Zr4Zn6Al3Sn3 (Fmmm)

Zr4Zn6Al3Sn3 was modelled from Zr2Zn3Al3 (Pmmm) by replacing 50% of the Al by Sn in an ordered pattern.

Method
The geometry is from r2SCAN (VASP, 450 eV cutoff) under symmetry constraints. Values from the machine-learned potential SevenNet-l3i5 follow a separate relaxation.

Computing times, on virtual CPUs of a shared Intel Xeon server
Method | k-points | One run
r2SCAN (VASP) | 5×5×5 | not given
r2SCAN (GPAW) | 5×5×5 | 83 min on 8 CPUs
OFR2 (VASP) | 5×5×5 | not given
SCAN (VASP) | 5×5×5 | not given
SevenNet-l3i5 | n/a | under 1 s on 1 CPU
One run is the wall time to compute the 16-atom cell from scratch, at fixed geometry with those k-points, plus any analysis of its bands, orbitals and charges, which differs between methods.

The density of states is a broadened average over interpolated bands, and can be 20% or more from the value at the Fermi level itself.

Structure
data_Zr4Zn6Al3Sn3
_symmetry_space_group_name_H-M 'Fmmm'
_symmetry_Int_Tables_number 69
_cell_length_a 8.297
_cell_length_b 8.32
_cell_length_c 16.557
_cell_angle_alpha 90
_cell_angle_beta 90
_cell_angle_gamma 90
loop_
_atom_site_label
_atom_site_fract_x
_atom_site_fract_y
_atom_site_fract_z
Sn1 0.25 0.25 0.25
Al1 0.25 0.25 0
Al2 0 0 0.5
Sn2 0 0 0
Zn1 0 0 0.2478
Zn2 0.2573 0 0.1204
Zr1 0 0.2521 0.1231

Properties
Formation energy (eV/atom): r2SCAN gives −0.389, SevenNet-l3i5 gives −0.391
Volume per atom (Å³): r2SCAN gives 17.86, SevenNet-l3i5 gives 18.19
Bulk modulus (GPa): SevenNet-l3i5 gives 85
Density of states within 0.4 eV of E_F (states/eV per atom): r2SCAN gives 0.27

It has no band gap in r2SCAN.

Stability
At 0 K, SevenNet-l3i5 finds no imaginary vibration in a supercell of 64 atoms.